Monoclinic Mo3Ru3P2 from first principles

The starting structure is that of Re3N (P-6m2), with N replaced by P and Re replaced by equal parts of Mo and Ru in one ordered arrangement.

The geometry is from PBEsol (VASP, 450 eV cutoff) under symmetry constraints. Values from the machine-learned potential PET-MAD-S 1.6 follow a separate relaxation.

Computing times, on virtual CPUs of a shared server
Method | k-points | One run
PBEsol (VASP) | 7×12×5 | 2.3 min on 2 CPUs
r2SCAN (VASP) | 7×12×5 | 2.8 min on 4 CPUs
PET-MAD-S 1.6 | n/a | under 1 s on 1 CPU
One run is the wall time to compute the 8-atom cell from scratch, at fixed geometry with those k-points, plus any analysis of its bands, orbitals and charges, which differs between methods.

The density of states is a broadened average over interpolated bands, and can be 20% or more from the value at the Fermi level itself. The formation energy's elemental references include orthorhombic P. The k-mesh alone can make changes of about 3% in the density of states, so its trend here is hardly resolved.

Property | Method and value
Formation energy (eV/atom) | PBEsol gives −0.171, PET-MAD-S 1.6 gives −0.170
Volume per atom (Å³) | PBEsol gives 14.04, PET-MAD-S 1.6 gives 14.26
Bulk modulus (GPa) | PET-MAD-S 1.6 gives 246
Density of states at E_F (states/eV per atom) | PBEsol gives 0.72

It has no band gap in PBEsol, and the states at the Fermi level are mainly Ru d and Mo d.

At 0 K, PET-MAD-S 1.6 finds no imaginary vibration in a supercell of 64 atoms.

The crystal is monoclinic (Pm). Its primitive cell in POSCAR format:
Mo3Ru3P2
1.0
5.0614 0 0.0242
0 2.9651 0
0.0357 0 7.4831
P Mo Ru
2 3 3
Direct
0.0011 0 0.4926
0.5003 0.5 0.4925
0.6589 0 0.72
0.1619 0.5 0.7237
0.5003 0.5 0.9998
0.6681 0 0.2844
0.0086 0 0.0022
0.1675 0.5 0.2848